Relaxed structures: InGaB2As4

Hydrostatic pressure was applied to InGaB2As4. The atoms and the lattice relaxed at each pressure.

InGaB2As4 (Cm), relaxed in LDA (GPAW):
{"group": "Cm", "cell": {"a": 12.212, "b": 3.67, "c": 6.615, "beta": 98.91}, "sites": [["As", "2a", 0.0455, 0.5, 0.1345], ["As", "2a", 0.0851, 0, 0.7372], ["As", "2a", 0.2933, 0, 0.4727], ["As", "2a", 0.3243, 0.5, 0.9163], ["B", "2a", 0.2565, 0, 0.77], ["B", "2a", 0.4973, 0.5, 0.9792], ["Ga", "2a", 0.2447, 0.5, 0.2409], ["In", "2a", 0.0033, 0.5, 0.4992]]}

InGaB2As4 (Cm), relaxed in SCAN (VASP):
{"group": "Cm", "cell": {"a": 12.334, "b": 3.707, "c": 6.666, "beta": 98.93}, "sites": [["As", "2a", 0.0464, 0.5, 0.1358], ["As", "2a", 0.085, 0, 0.7367], ["As", "2a", 0.293, 0, 0.4708], ["As", "2a", 0.3243, 0.5, 0.9174], ["B", "2a", 0.2564, 0, 0.7691], ["B", "2a", 0.4978, 0.5, 0.9793], ["Ga", "2a", 0.2444, 0.5, 0.2413], ["In", "2a", 0.0027, 0.5, 0.4996]]}

InGaB2As4 (Cm), relaxed in r2SCAN-L (VASP):
{"group": "Cm", "cell": {"a": 12.389, "b": 3.727, "c": 6.71, "beta": 98.89}, "sites": [["As", "2a", 0.0462, 0.5, 0.1366], ["As", "2a", 0.0853, 0, 0.7381], ["As", "2a", 0.2926, 0, 0.4694], ["As", "2a", 0.3245, 0.5, 0.9169], ["B", "2a", 0.2565, 0, 0.7681], ["B", "2a", 0.4979, 0.5, 0.9798], ["Ga", "2a", 0.244, 0.5, 0.2401], ["In", "2a", 0.003, 0.5, 0.501]]}

InGaB2As4 (Cm), at 2.5 GPa, relaxed in r2SCAN (VASP):
{"group": "Cm", "cell": {"a": 12.254, "b": 3.681, "c": 6.638, "beta": 98.9}, "sites": [["As", "2a", 0.0465, 0.5, 0.1359], ["As", "2a", 0.0851, 0, 0.7374], ["As", "2a", 0.2925, 0, 0.4701], ["As", "2a", 0.3243, 0.5, 0.9176], ["B", "2a", 0.2565, 0, 0.7691], ["B", "2a", 0.4978, 0.5, 0.9798], ["Ga", "2a", 0.2444, 0.5, 0.2407], ["In", "2a", 0.0029, 0.5, 0.4993]]}

InGaB2As4 (Cm), at 2.5 GPa, relaxed in PBEsol (VASP):
{"group": "Cm", "cell": {"a": 12.209, "b": 3.662, "c": 6.622, "beta": 98.91}, "sites": [["As", "2a", 0.0461, 0.5, 0.1342], ["As", "2a", 0.0854, 0, 0.7381], ["As", "2a", 0.2921, 0, 0.4718], ["As", "2a", 0.3244, 0.5, 0.917], ["B", "2a", 0.2568, 0, 0.7707], ["B", "2a", 0.4975, 0.5, 0.9796], ["Ga", "2a", 0.2448, 0.5, 0.2404], ["In", "2a", 0.0029, 0.5, 0.4982]]}

InGaB2As4 (Cm), at 2.5 GPa, relaxed in LDA (GPAW):
{"group": "Cm", "cell": {"a": 12.113, "b": 3.635, "c": 6.569, "beta": 98.91}, "sites": [["As", "2a", 0.0455, 0.5, 0.1342], ["As", "2a", 0.0852, 0, 0.7374], ["As", "2a", 0.293, 0, 0.4732], ["As", "2a", 0.3244, 0.5, 0.9164], ["B", "2a", 0.2566, 0, 0.7709], ["B", "2a", 0.4973, 0.5, 0.9793], ["Ga", "2a", 0.2449, 0.5, 0.2404], ["In", "2a", 0.0032, 0.5, 0.4982]]}

InGaB2As4 (Cm), at 2.5 GPa, relaxed in SCAN (VASP):
{"group": "Cm", "cell": {"a": 12.233, "b": 3.671, "c": 6.617, "beta": 98.93}, "sites": [["As", "2a", 0.0465, 0.5, 0.1357], ["As", "2a", 0.085, 0, 0.7372], ["As", "2a", 0.2926, 0, 0.4709], ["As", "2a", 0.3244, 0.5, 0.9173], ["B", "2a", 0.2565, 0, 0.7697], ["B", "2a", 0.4976, 0.5, 0.9797], ["Ga", "2a", 0.2448, 0.5, 0.2405], ["In", "2a", 0.0025, 0.5, 0.4991]]}

InGaB2As4 (Cm), at 5 GPa, relaxed in r2SCAN (VASP):
{"group": "Cm", "cell": {"a": 12.16, "b": 3.647, "c": 6.594, "beta": 98.91}, "sites": [["As", "2a", 0.0465, 0.5, 0.1356], ["As", "2a", 0.0851, 0, 0.7376], ["As", "2a", 0.2921, 0, 0.4705], ["As", "2a", 0.3244, 0.5, 0.9177], ["B", "2a", 0.2566, 0, 0.77], ["B", "2a", 0.4978, 0.5, 0.98], ["Ga", "2a", 0.2448, 0.5, 0.2402], ["In", "2a", 0.0027, 0.5, 0.4985]]}

InGaB2As4 (Cm), at 5 GPa, relaxed in PBEsol (VASP):
{"group": "Cm", "cell": {"a": 12.114, "b": 3.629, "c": 6.577, "beta": 98.92}, "sites": [["As", "2a", 0.0462, 0.5, 0.1338], ["As", "2a", 0.0854, 0, 0.7382], ["As", "2a", 0.2917, 0, 0.4722], ["As", "2a", 0.3245, 0.5, 0.9171], ["B", "2a", 0.2569, 0, 0.7716], ["B", "2a", 0.4975, 0.5, 0.9798], ["Ga", "2a", 0.2451, 0.5, 0.2399], ["In", "2a", 0.0027, 0.5, 0.4973]]}

InGaB2As4 (Cm), at 5 GPa, relaxed in LDA (GPAW):
{"group": "Cm", "cell": {"a": 12.023, "b": 3.604, "c": 6.528, "beta": 98.92}, "sites": [["As", "2a", 0.0455, 0.5, 0.1337], ["As", "2a", 0.0853, 0, 0.7376], ["As", "2a", 0.2926, 0, 0.4737], ["As", "2a", 0.3244, 0.5, 0.9164], ["B", "2a", 0.2568, 0, 0.7718], ["B", "2a", 0.4973, 0.5, 0.9795], ["Ga", "2a", 0.2451, 0.5, 0.2399], ["In", "2a", 0.003, 0.5, 0.4973]]}

InGaB2As4 (Cm), at 5 GPa, relaxed in SCAN (VASP):
{"group": "Cm", "cell": {"a": 12.138, "b": 3.638, "c": 6.575, "beta": 98.92}, "sites": [["As", "2a", 0.0464, 0.5, 0.1352], ["As", "2a", 0.0851, 0, 0.7376], ["As", "2a", 0.2924, 0, 0.4712], ["As", "2a", 0.3243, 0.5, 0.9173], ["B", "2a", 0.2567, 0, 0.7704], ["B", "2a", 0.4974, 0.5, 0.9799], ["Ga", "2a", 0.2449, 0.5, 0.2401], ["In", "2a", 0.0028, 0.5, 0.4984]]}

InGaB2As4 (Cm), at 10 GPa, relaxed in r2SCAN (VASP):
{"group": "Cm", "cell": {"a": 11.996, "b": 3.589, "c": 6.518, "beta": 98.92}, "sites": [["As", "2a", 0.0466, 0.5, 0.1348], ["As", "2a", 0.0853, 0, 0.738], ["As", "2a", 0.2915, 0, 0.4714], ["As", "2a", 0.3245, 0.5, 0.9179], ["B", "2a", 0.2569, 0, 0.7715], ["B", "2a", 0.4977, 0.5, 0.9801], ["Ga", "2a", 0.2452, 0.5, 0.2394], ["In", "2a", 0.0023, 0.5, 0.4968]]}

InGaB2As4 (Cm), at 10 GPa, relaxed in PBEsol (VASP):
{"group": "Cm", "cell": {"a": 11.946, "b": 3.569, "c": 6.504, "beta": 98.96}, "sites": [["As", "2a", 0.0464, 0.5, 0.1332], ["As", "2a", 0.0855, 0, 0.7386], ["As", "2a", 0.2908, 0, 0.4732], ["As", "2a", 0.3247, 0.5, 0.9174], ["B", "2a", 0.2572, 0, 0.7732], ["B", "2a", 0.4975, 0.5, 0.98], ["Ga", "2a", 0.2458, 0.5, 0.239], ["In", "2a", 0.0022, 0.5, 0.4954]]}

InGaB2As4 (Cm), at 10 GPa, relaxed in LDA (GPAW):
{"group": "Cm", "cell": {"a": 11.866, "b": 3.546, "c": 6.462, "beta": 98.94}, "sites": [["As", "2a", 0.0456, 0.5, 0.1332], ["As", "2a", 0.0853, 0, 0.7381], ["As", "2a", 0.2918, 0, 0.4748], ["As", "2a", 0.3246, 0.5, 0.9166], ["B", "2a", 0.257, 0, 0.7733], ["B", "2a", 0.4973, 0.5, 0.9795], ["Ga", "2a", 0.2457, 0.5, 0.239], ["In", "2a", 0.0026, 0.5, 0.4955]]}

InGaB2As4 (Cm), at 10 GPa, relaxed in SCAN (VASP):
{"group": "Cm", "cell": {"a": 11.979, "b": 3.582, "c": 6.495, "beta": 98.91}, "sites": [["As", "2a", 0.0462, 0.5, 0.1349], ["As", "2a", 0.0855, 0, 0.7387], ["As", "2a", 0.2919, 0, 0.4712], ["As", "2a", 0.3244, 0.5, 0.917], ["B", "2a", 0.2571, 0, 0.7711], ["B", "2a", 0.4972, 0.5, 0.9804], ["Ga", "2a", 0.2449, 0.5, 0.2386], ["In", "2a", 0.0027, 0.5, 0.498]]}

InGaB2As4 (Cm), at 10 GPa, relaxed in r2SCAN-L (VASP):
{"group": "Cm", "cell": {"a": 12.009, "b": 3.592, "c": 6.534, "beta": 98.92}, "sites": [["As", "2a", 0.0464, 0.5, 0.1345], ["As", "2a", 0.0855, 0, 0.7383], ["As", "2a", 0.2912, 0, 0.4718], ["As", "2a", 0.3246, 0.5, 0.9177], ["B", "2a", 0.2571, 0, 0.7719], ["B", "2a", 0.4977, 0.5, 0.9797], ["Ga", "2a", 0.2453, 0.5, 0.2394], ["In", "2a", 0.0023, 0.5, 0.4967]]}
